Computed properties of BaTiS3 (C2/m)

BaTiS3 was derived from BaHfS3 (C2/m) by replacing Hf by Ti.

We optimised the atoms and lattice with plane-wave r2SCAN in our DFT code, keeping the symmetry. We then ran the hybrid HSEsol (VASP) on the result. For comparison we relaxed it with PBEsol (our DFT code) and the machine-learned potential PET-OMAD-S.

Computing times, on virtual CPUs of a shared AMD EPYC server
Method | k-points | One run
r2SCAN (our DFT code) | 5×5×5 | 1.7 min on 1 CPU
PBEsol (our DFT code) | 5×5×5 | 41 s on 1 CPU
r2SCAN+SOC (our DFT code) | 5×5×5 | 56 s on 2 CPUs
HSEsol (VASP) | 3×3×3 | not given
HSE06 (our DFT code) | 3×3×3 | 49 s on 1 CPU
PET-OMAD-S | n/a | under 1 s on 1 CPU
One run is the wall time to compute the 10-atom cell from scratch, at fixed geometry with those k-points, plus any analysis of its bands, orbitals and charges, which differs between methods. Semilocal runs correct the energies, forces and stresses of HSE06 (our DFT code) for a coarse k-mesh, and a single run's time leaves them out.

A machine-learned potential finds that this structure, once disturbed, distorts and gains at least 14 meV per atom. The formation energy's elemental references include the S8 molecule. HSEsol is HSE06's screened hybrid on PBEsol in place of PBE.

The crystal is monoclinic (C2/m). Its primitive cell in extended XYZ format, in Å:
10
Lattice="5.8833 -3.391 0.2516 5.8833 3.391 0.2516 -0.8792 0 5.8291" pbc="T T T"
S 1.244 0 4.663
S 9.644 0 1.669
S 6.626 -1.722 1.857
S 4.261 1.722 4.475
S 4.261 -1.722 4.475
S 6.626 1.722 1.857
Ba 3.722 0 1.646
Ba 7.165 0 4.686
Ti 0 0 0
Ti -0.44 0 2.915

Property | Method and value
Band gap (eV) | r2SCAN gives 0.00, HSEsol gives 0.29, PBEsol gives 0.00
Formation energy (eV/atom) | r2SCAN gives −1.966, PBEsol gives −1.757, PET-OMAD-S gives −1.737
Volume per atom (Å³) | r2SCAN gives 23.41, PBEsol gives 21.96, PET-OMAD-S gives 21.98
Bulk modulus (GPa) | PBEsol gives 49, PET-OMAD-S gives 45
Shear modulus (GPa) | PBEsol gives 12, PET-OMAD-S gives 11
Debye temperature from elasticity (K) | PBEsol gives 198, PET-OMAD-S gives 197

It has no band gap in r2SCAN.

A sample of this composition has been made, with a cell that fits P63cm (Chen et al., 2022).

At 0 K, r2SCAN finds it unstable, with imaginary vibration at the zone centre (down to 168i cm⁻¹).